Relaxed structures: W3MoB8

The amount of O in W3MoB8 was varied, by putting it in place of one B atom (site 6 of 8) in cells of 48 and 12 atoms. In each cell the atoms and the lattice relaxed.

O substituting for B (site 6 of 8) in W3MoB8 (P3m1), 3.12% O, relaxed in PBE (Quantum ESPRESSO):
{"group": "P3m1", "cell": {"a": 6.041, "c": 14.106}, "sites": [["B", "1a", 0, 0, 0.2517], ["B", "1a", 0, 0, 0.4776], ["B", "1b", "1/3", "2/3", 0.5218], ["B", "1b", "1/3", "2/3", 0.7473], ["B", "1b", "1/3", "2/3", 0.9752], ["B", "1c", "2/3", "1/3", 0.2548], ["B", "1c", "2/3", "1/3", 0.7457], ["B", "3d", 0.0007, 0.5003, 0.4767], ["B", "3d", 0.003, 0.5015, 0.0208], ["B", "3d", 0.1662, 0.3323, 0.7498], ["B", "3d", 0.1668, 0.3335, 0.2496], ["B", "3d", 0.3329, 0.1665, 0.5225], ["B", "3d", 0.3336, 0.1668, 0.7482], ["B", "3d", 0.3597, 0.1798, 0.9722], ["B", "3d", 0.5002, 0.0004, 0.2496], ["Mo", "1b", "1/3", "2/3", 0.1354], ["Mo", "3d", 0.3487, 0.1744, 0.1363], ["O", "1a", 0, 0, 0.0684], ["W", "1a", 0, 0, 0.6337], ["W", "1a", 0, 0, 0.8599], ["W", "1b", "1/3", "2/3", 0.3659], ["W", "3d", 0.0014, 0.5007, 0.6343], ["W", "3d", 0.3316, 0.1658, 0.3643], ["W", "3d", 0.5015, 0.0031, 0.8634]]}

O substituting for B (site 6 of 8) in W3MoB8 (P3m1), 12.5% O, relaxed in PBE (Quantum ESPRESSO) (doubtful):
12
Lattice="3.0189 0 0 -1.5094 2.6144 0 0 0 15.8397" pbc="T T T"
O 1.509 0.871 1.635
Mo 0 1.743 2.791
B 0 0 4.439
B 1.509 0.871 4.374
W 0 1.743 5.99
B 1.509 0.871 7.585
B 0 1.743 8.222
W 1.509 0.871 9.79
B 0 0 11.41
B 0 1.743 11.399
W 1.509 0.871 13.064
B 0 1.743 14.34
